Relaxed structures: MnFeCo2Ni4

Biaxial strain was applied to MnFeCo2Ni4 in the (001) plane. Positive strain is tensile. Indices refer to the conventional cell of the ordered crystal (Pmm2). On the tetragonal axes of the simpler crystal in which Co and Ni aren't told apart, (001) is of the type {001}. The atoms and the rest of the lattice relaxed, so that the only stress is the imposed one.

MnFeCo2Ni4 (Pmm2), spin-polarized, relaxed in r2SCAN (VASP):
{"group": "Pmm2", "cell": {"a": 3.512, "b": 3.567, "c": 7.075}, "sites": [["Co", "1b", 0, 0.5, 0.2574], ["Co", "1d", 0.5, 0.5, 0.5004], ["Fe", "1a", 0, 0, 0.4996], ["Mn", "1a", 0, 0, 0.9986], ["Ni", "1b", 0, 0.5, 0.7457], ["Ni", "1c", 0.5, 0, 0.2522], ["Ni", "1c", 0.5, 0, 0.7456], ["Ni", "1d", 0.5, 0.5, 0.0004]]}

MnFeCo2Ni4 (Pmm2), -1.5% biaxial strain in the (001) plane, spin-polarized, relaxed in r2SCAN (VASP):
{"group": "Pmm2", "cell": {"a": 3.457, "b": 3.513, "c": 7.267}, "sites": [["Co", "1b", 0, 0.5, 0.2554], ["Co", "1d", 0.5, 0.5, 0.5019], ["Fe", "1a", 0, 0, 0.5033], ["Mn", "1a", 0, 0, 0.996], ["Ni", "1b", 0, 0.5, 0.7459], ["Ni", "1c", 0.5, 0, 0.2515], ["Ni", "1c", 0.5, 0, 0.7472], ["Ni", "1d", 0.5, 0.5, 0.9989]]}

MnFeCo2Ni4 (Pmm2), -1.5% biaxial strain in the (001) plane, spin-polarized, relaxed in PBEsol (VASP):
{"group": "Pmm2", "cell": {"a": 3.441, "b": 3.447, "c": 7.101}, "sites": [["Co", "1c", 0.5, 0, 0.7439], ["Co", "1d", 0.5, 0.5, 0.5008], ["Fe", "1a", 0, 0, 0.5018], ["Mn", "1a", 0, 0, 0.9991], ["Ni", "1b", 0, 0.5, 0.2528], ["Ni", "1b", 0, 0.5, 0.7488], ["Ni", "1c", 0.5, 0, 0.253], ["Ni", "1d", 0.5, 0.5, 0.9996]]}

MnFeCo2Ni4 (Pmm2), -3% biaxial strain in the (001) plane, spin-polarized, relaxed in r2SCAN (VASP):
{"group": "Pmm2", "cell": {"a": 3.405, "b": 3.46, "c": 7.386}, "sites": [["Co", "1b", 0, 0.5, 0.255], ["Co", "1d", 0.5, 0.5, 0.5019], ["Fe", "1a", 0, 0, 0.5033], ["Mn", "1a", 0, 0, 0.996], ["Ni", "1b", 0, 0.5, 0.7461], ["Ni", "1c", 0.5, 0, 0.2512], ["Ni", "1c", 0.5, 0, 0.7477], ["Ni", "1d", 0.5, 0.5, 0.9987]]}

MnFeCo2Ni4 (Pmm2), -3% biaxial strain in the (001) plane, spin-polarized, relaxed in PBEsol (VASP):
{"group": "Pmm2", "cell": {"a": 3.389, "b": 3.395, "c": 7.219}, "sites": [["Co", "1c", 0.5, 0, 0.7446], ["Co", "1d", 0.5, 0.5, 0.5003], ["Fe", "1a", 0, 0, 0.5017], ["Mn", "1a", 0, 0, 0.9995], ["Ni", "1b", 0, 0.5, 0.2526], ["Ni", "1b", 0, 0.5, 0.7488], ["Ni", "1c", 0.5, 0, 0.2529], ["Ni", "1d", 0.5, 0.5, 0.9997]]}

MnFeCo2Ni4 (Pmm2), -4.5% biaxial strain in the (001) plane, spin-polarized, relaxed in r2SCAN (VASP):
{"group": "Pmm2", "cell": {"a": 3.352, "b": 3.406, "c": 7.503}, "sites": [["Co", "1b", 0, 0.5, 0.2547], ["Co", "1d", 0.5, 0.5, 0.502], ["Fe", "1a", 0, 0, 0.5033], ["Mn", "1a", 0, 0, 0.996], ["Ni", "1b", 0, 0.5, 0.7464], ["Ni", "1c", 0.5, 0, 0.251], ["Ni", "1c", 0.5, 0, 0.7481], ["Ni", "1d", 0.5, 0.5, 0.9987]]}

MnFeCo2Ni4 (Pmm2), -4.5% biaxial strain in the (001) plane, spin-polarized, relaxed in PBEsol (VASP):
{"group": "Pmm2", "cell": {"a": 3.337, "b": 3.342, "c": 7.334}, "sites": [["Co", "1c", 0.5, 0, 0.7453], ["Co", "1d", 0.5, 0.5, 0.4996], ["Fe", "1a", 0, 0, 0.5017], ["Mn", "1a", 0, 0, 0.9999], ["Ni", "1b", 0, 0.5, 0.2525], ["Ni", "1b", 0, 0.5, 0.7487], ["Ni", "1c", 0.5, 0, 0.2525], ["Ni", "1d", 0.5, 0.5, 0.9999]]}

MnFeCo2Ni4 (Pmm2), -4.5% biaxial strain in the (001) plane, other dimensions held, spin-polarized, relaxed in r2SCAN (VASP):
{"group": "Pmm2", "cell": {"a": 3.352, "b": 3.406, "c": 7.078}, "sites": [["Co", "1b", 0, 0.5, 0.2557], ["Co", "1d", 0.5, 0.5, 0.5007], ["Fe", "1a", 0, 0, 0.5006], ["Mn", "1a", 0, 0, 0.9982], ["Ni", "1b", 0, 0.5, 0.7466], ["Ni", "1c", 0.5, 0, 0.2506], ["Ni", "1c", 0.5, 0, 0.7479], ["Ni", "1d", 0.5, 0.5, 0.9997]]}

MnFeCo2Ni4 (Pmm2), -4.5% biaxial strain in the (001) plane, other dimensions held, spin-polarized, relaxed in PBEsol (VASP):
{"group": "Pmm2", "cell": {"a": 3.337, "b": 3.342, "c": 6.98}, "sites": [["Co", "1c", 0.5, 0, 0.7473], ["Co", "1d", 0.5, 0.5, 0.5006], ["Fe", "1a", 0, 0, 0.5026], ["Mn", "1a", 0, 0, 0.9979], ["Ni", "1b", 0, 0.5, 0.2516], ["Ni", "1b", 0, 0.5, 0.7494], ["Ni", "1c", 0.5, 0, 0.2511], ["Ni", "1d", 0.5, 0.5, 0.9996]]}
